Relaxed structures: VPBr

Sheets with different numbers of (0001) layers were taken from layered VPBr, stacked as in the bulk. Each sheet stands free in vacuum, and its atoms and in-plane lattice relaxed.

A sheet of VPBr (P63mc), 3 layers, spin-polarized, relaxed in PBE+D3(BJ) (GPAW):
9
Lattice="3.2781 0 0 -1.6391 2.8389 0 0 0 27.8524" pbc="T T F"
P 1.639 0.946 6.476
V 0 0 7.86
Br 1.639 0.946 9.612
P 0 1.893 12.366
V 0 0 13.747
Br 0 1.893 15.485
P 1.639 0.946 18.244
V 0 0 19.627
Br 1.639 0.946 21.387
